Crystal record: Ag9Li (Pmmm)

Ag9Li was derived from Ag9Cu (Pmmm) by replacing Cu by Li.

How was it computed?
r2SCAN: meta-GGA DFT (our DFT code), gave the structure
HSE06: hybrid DFT (our DFT code), relaxed for itself
PBEsol: plane-wave DFT (our DFT code), relaxed for itself
PET-MAD-S 1.6: machine-learned potential, relaxed for itself

Computing times, on virtual CPUs of a shared AMD EPYC server
Method | k-points | One run
r2SCAN (our DFT code) | 10×8×2 | 75 s on 1 CPU
r2SCAN (VASP) | 10×8×2 | not given
PBEsol (our DFT code) | 10×8×2 | 52 s on 1 CPU
MGGAC (VASP) | 10×8×2 | not given
r2SCAN+SOC (our DFT code) | 10×8×2 | 85 s on 2 CPUs
HSE06 (our DFT code) | 10×8×2 | 56 s on 6 CPUs
PET-MAD-S 1.6 | n/a | under 1 s on 1 CPU
One run is the wall time to compute the 10-atom cell from scratch, at fixed geometry with those k-points, plus any analysis of its bands, orbitals and charges, which differs between methods.

HSE06 tends to make a metal's bands too wide and its moments too large, so a GGA is often nearer to measurement. The density of states is a broadened average over interpolated bands, and can be 20% or more from the value at the Fermi level itself. A review of the runs doubts the density of states, as the k-mesh, or the interpolation on it, may be too coarse.

Where are the atoms?
Orthorhombic, Pmmm (No. 47), with a = 2.923 Å, b = 4.000 Å, c = 14.591 Å
Li 1a (0, 0, 0)
Ag 1h (1/2, 1/2, 1/2), 2q (0, 0, 0.1965), 2q (0, 0, 0.3990), 2t (1/2, 1/2, 0.0962), 2t (1/2, 1/2, 0.2980)

What does the calculation predict?
Property | r2SCAN | HSE06 | PBEsol | PET-MAD-S 1.6
Formation energy (eV/atom) | −0.037 | −0.042 | −0.043 | −0.040
Volume per atom (Å³) | 17.06 | 17.52 | 16.46 | 17.21
Bulk modulus (GPa) | n/a | n/a | 103 | 78
Density of states at E_F (states/eV per atom) | 0.26 | 0.24 | 0.27 | n/a
Shear modulus (GPa) | n/a | n/a | 36 | 29
Debye temperature from elasticity (K) | n/a | n/a | 250 | 228
Highest phonon at Γ (cm⁻¹) | n/a | n/a | 322 | 303

It has no band gap in r2SCAN, and the states at the Fermi level are mainly Ag s and Ag p. It has none in HSE06 either. The tight-binding model GFN1-xTB disagrees on the highest TO phonon at Γ, giving 210 cm⁻¹.

What is known of its stability?
At 0 K, PBEsol finds no imaginary vibration at the zone centre.